GdNi9Si4 (I4/mcm)

The starting structure is that of CeNi9Si4 (I4/mcm), with Ce replaced by Gd.

Method
VASP relaxed the atoms and the lattice in PBE+U, with PBE PAW potentials (Si, Ni_pv, Gd), a 520 eV cutoff, Gaussian smearing of 0.1 eV, U = 6 eV on Gd f and 5×5×5 k-points along the computed cell's own vectors. The spins are collinear and spin–orbit coupling is left out, so no moment has an orbital part. An atom's moment is the part within a sphere round it, so the atoms' moments needn't add up to the cell's. In a test, a search of spin orders like the one below ended with antiparallel spins for three in four known antiferromagnets, and with parallel ones for seven in eight ferromagnets.

Computing times, on virtual CPUs of a shared Intel Xeon server
Method | k-points | Work | Runs | Total CPU time
PBE+U (VASP) | 5×5×5 | 1 cell of 28 atoms, relaxed | 5 | 23 h
A total includes any relaxation, mostly from another method's geometry, and further runs for band edges, spin states, other properties or references, whose cells and meshes can differ.

The PBE+U formation energy is against the pure elements, each relaxed by the same method, and has no fitted corrections. In a test on known compounds, such values lay typically 0.05 eV per atom from measured enthalpies, and over 0.18 in one case of ten. It doesn't show whether the crystal is stable against other compounds.

Structure
The crystal is tetragonal (I4/mcm). Its 28-atom cell in POSCAR format:
GdNi9Si4
1.0
-3.8929 3.8929 5.6911
3.8929 -3.8929 5.6911
3.8929 3.8929 -5.6911
Si Ni Gd
8 18 2
Direct
0.4486 0.9486 0.1603
0.2118 0.7118 0.1603
0.7118 0.5514 0.5
0.9486 0.7882 0.5
0.2882 0.4486 0.5
0.7882 0.2882 0.8397
0.5514 0.0514 0.8397
0.0514 0.2118 0.5
0.5694 0.7025 0.2719
0.7975 0.9306 0.7281
0.3169 0.8169 0.7642
0.8169 0.0528 0.5
0.4306 0.2975 0.7281
0.1831 0.9472 0.5
0.4472 0.6831 0.5
0.9472 0.4472 0.7642
0.6831 0.1831 0.2358
0.0528 0.5528 0.2358
0.5 0 0.5
0 0.5 0.5
0.2975 0.5694 0.867
0.9306 0.2025 0.133
0.0694 0.7975 0.867
0.2025 0.0694 0.2719
0.5528 0.3169 0.5
0.7025 0.4306 0.133
0.75 0.75 0
0.25 0.25 0

Spin moments in μB, in the same order of atoms:
PBE+U: 0.00 0.00 0.00 0.00 0.00 0.00 0.00 0.00 0.00 0.00 0.00 0.00 0.00 0.00 0.00 0.00 0.00 0.00 0.02 0.02 0.00 0.00 0.00 0.00 0.00 0.00 6.90 6.90

Results
Property | Method and value
Net spin moment of the 28-atom cell | PBE+U gives 14.43 μB
Formation energy | PBE+U gives −0.579 eV/atom
Volume | PBE+U gives 12.32 Å³ per atom

In PBE+U the state given has parallel spins, and no gap or one of under 0.1 eV. Its spins started with sizes of 1.5 μB on Ni and 7 μB on Gd. The crystal was first relaxed from a start with the spin of Gd opposed to those of the 3d metals, and two other patterns of signs were then tried at that geometry. The first state is the one given. The nearest other had antiparallel spins that cancel, and lay 1 meV per atom of Gd above it. So small a difference leaves the true order open. The relaxation kept the symmetry of the atoms and their starting spins. Any distortions of under 0.02 Å were then averaged out.